Computed properties of In2B3P4As (R3m)

This crystal was modelled from In2Ga3P4As (R3m; itself made from GaP by substitution) by replacing Ga by B.

The geometry is from r2SCAN (our DFT code, 500 eV cutoff) under symmetry constraints. Values from PBEsol (our DFT code) and the machine-learned potential PET-OMat-S follow a separate relaxation.

Computing times, on virtual CPUs of a shared AMD EPYC server
Method | k-points | One run
r2SCAN (our DFT code) | 10×10×10 | 2.1 min on 1 CPU
PBEsol (our DFT code) | 10×10×10 | 1.7 min on 1 CPU
r2SCAN+D4 (VASP) | 10×10×10 | not given
HSE06 (our DFT code) | 10×10×10 | 68 s on 16 CPUs
HSE12s (our DFT code) | 10×10×10 | 75 s on 16 CPUs
PET-OMat-S | n/a | under 1 s on 1 CPU
One run is the wall time to compute the 10-atom cell from scratch, at fixed geometry with those k-points, plus any analysis of its bands, orbitals and charges, which differs between methods.

An atom moved by 1.5 Å as the cell relaxed, so its bonds may not be those that it was built with. The cell's proportions changed by 37% as it relaxed. A machine-learned potential finds that this structure, once disturbed, distorts and gains at least 147 meV per atom. The formation energy's elemental references include orthorhombic P. The density of states is a broadened average over interpolated bands, and can be 20% or more from the value at the Fermi level itself.

Property | r2SCAN | PBEsol | PET-OMat-S
Formation energy (eV/atom) | −0.077 | −0.065 | −0.043
Volume per atom (Å³) | 16.60 | 15.95 | 16.65
Density of states at E_F (states/eV per atom) | 0.18 | 0.24 | n/a
Highest phonon at Γ (cm⁻¹) | 770 | 795 | 774

It has no band gap in r2SCAN, and the states at the Fermi level are mainly P p and In p. It has none in HSE06 or HSE12s either. r2SCAN-L in the program VASP has no result, as it failed a test of convergence.

At 0 K, r2SCAN finds a vibration that is very soft or unstable.

The crystal is trigonal (R3m). Its primitive cell in extended XYZ format, in Å:
10
Lattice="-1.6308 2.8246 0 1.6308 2.8246 0 1.6308 -0.9415 -18.0164" pbc="T T T"
P 1.631 2.825 -3.173
P 0 3.766 -7.404
P 0 1.883 -10.007
P 1.631 2.825 -12.621
B 0 1.883 -8.032
B 1.631 2.825 -10.645
B 1.631 0.942 -13.252
As 1.631 0.942 -15.339
In 1.631 2.825 -0.266
In 0 3.766 -4.837